Relaxed structures: Pd12Bi11AsSb4

A second As atom was put on Bi sites at different distances from the first, in As-doped Pd3Bi3Sb. All runs used one cell of 28 atoms, in which the atoms and the lattice relaxed.

Pd12Bi11AsSb4 (P1), relaxed in PBEsol:
28
Lattice="-3.8903 -7.0538 -0.0227 4.2385 -7.2537 -0.0734 -0.1871 4.8455 11.0812" pbc="T T T"
Bi 1.25 -11.481 0.88
Bi -1.811 -9.418 1.022
Bi 1.19 -7.886 1.154
Pd -1.496 -6.586 1.544
Pd 2.5 -5.271 1.541
Pd -0.752 -2.412 1.501
Sb -0.072 0.003 2.645
Sb 0.104 -4.716 2.722
Pd 1.766 -6.77 3.765
Pd -2.464 -5.142 3.785
Pd 0.923 -2.283 3.778
Bi -0.882 -7.453 4.437
Bi -1.892 -2.441 4.382
Bi 2.922 -4.245 4.496
Bi 2.22 -7.148 6.489
Bi -2.836 -5.36 6.574
Bi 1.051 -2.096 6.606
Pd -1.685 -2.75 7.198
Pd -0.665 -7.114 7.251
Pd 2.603 -4.46 7.418
Sb 0.197 -9.39 8.303
Sb -0.096 -4.636 8.33
Pd 1.393 -6.678 9.159
Pd -2.63 -4.28 9.369
Pd 1.706 -2.982 9.57
Bi -1.094 -1.586 9.902
Bi 1.903 -0.097 9.883
As -1.101 2.21 10.088

Pd6Bi5AsSb2 (P1), close pair, relaxed in PBEsol:
28
Lattice="-3.9153 -7.0859 0.0103 4.0995 -7.1923 -0.1737 -0.3092 4.8838 11.0414" pbc="T T T"
As 1.155 -11.038 1.057
Bi -1.738 -9.374 1.079
Bi 1.066 -7.793 1.101
Pd -0.659 -2.318 1.069
Pd -1.989 -6.212 1.186
Pd 2.811 -5.135 1.411
Sb -0.01 -4.689 2.383
Sb -0.11 -0.108 2.649
Pd -2.733 -4.949 3.519
Pd 1.575 -6.713 3.591
Pd 0.815 -2.345 3.632
Bi -1.127 -7.242 4.373
Bi 2.685 -4.278 4.421
Bi -1.89 -2.42 4.474
Bi 1.764 -6.974 6.405
Bi -2.81 -5.117 6.456
Bi 1.002 -2.153 6.505
Pd -0.941 -7.05 7.247
Pd -1.701 -2.682 7.287
Pd 2.609 -4.445 7.358
Sb -0.015 -9.287 8.23
Sb -0.116 -4.706 8.495
Pd -2.935 -4.259 9.468
Pd 1.863 -3.183 9.691
Pd 0.535 -7.075 9.809
Bi -1.191 -1.601 9.776
Bi 1.614 -0.02 9.799
As -1.28 1.644 9.82

Pd6Bi5AsSb2 (P1), middle pair, relaxed in PBEsol:
28
Lattice="-3.8324 -6.9413 0.0026 4.347 -7.2361 -0.0448 -0.2394 4.7603 10.8699" pbc="T T T"
Bi 1.16 -11.581 0.81
Bi -1.888 -9.437 0.91
Pd 2.342 -5.556 0.958
Bi 1.127 -8.106 1.212
Pd -1.481 -6.611 1.448
Pd -0.954 -2.625 1.685
Sb 0.283 -4.818 2.608
Sb -0.069 -0.08 2.569
Pd 1.935 -6.695 3.601
Pd -2.296 -4.987 3.579
Pd 0.978 -2.333 3.7
Bi -0.757 -7.353 4.413
Bi 3.032 -4.181 4.492
Bi -1.844 -2.381 4.454
Bi 2.313 -6.981 6.364
Bi -2.684 -5.278 6.376
Bi 1.169 -2.183 6.532
Pd -0.669 -7.072 7.298
Pd -1.538 -2.679 7.271
Pd 2.81 -4.345 7.44
Sb 0.505 -9.209 8.395
Sb 0.009 -4.521 8.522
Pd 1.559 -6.644 8.997
Pd -2.786 -4.441 9.089
As 1.734 -0.038 9.496
Pd 1.935 -2.681 9.576
Bi -0.818 -1.332 9.744
As -1.254 2.309 10.049

Pd6Bi5AsSb2 (P1), far pair, relaxed in PBEsol:
28
Lattice="-3.9656 -7.0614 -0.2431 4.1765 -7.1839 -0.279 -0.1126 5.1597 11.0534" pbc="T T T"
Bi 1.282 -11.449 0.438
Bi -1.917 -9.35 0.749
Bi 1.279 -7.657 0.719
Pd -1.433 -6.615 1.449
Pd 2.599 -5.179 1.358
Pd -0.715 -2.366 1.644
Sb 0.082 -4.697 2.63
Sb 0.024 -0.042 2.817
Pd 1.673 -6.64 3.536
Pd -2.412 -5.163 3.677
Bi 3.015 -4.089 4.03
Bi -2.258 -2.321 4.085
Pd 0.581 -2.447 4.261
Bi -0.979 -7.508 4.419
Bi 2.271 -6.919 6.212
Bi -2.766 -5.416 6.408
Pd 1.868 -3.944 6.55
As 0.697 -1.655 6.606
Pd -1.529 -2.777 6.68
Sb 0.013 -9.523 7.151
Pd -0.4 -6.9 7.277
Sb -0.145 -4.414 8.321
Pd 1.911 -5.935 8.766
Pd 1.65 -2.423 8.913
Pd -2.602 -3.762 9.081
Bi -1.252 -1.263 9.685
Bi 1.774 0.254 9.761
As -0.934 3.001 10.221
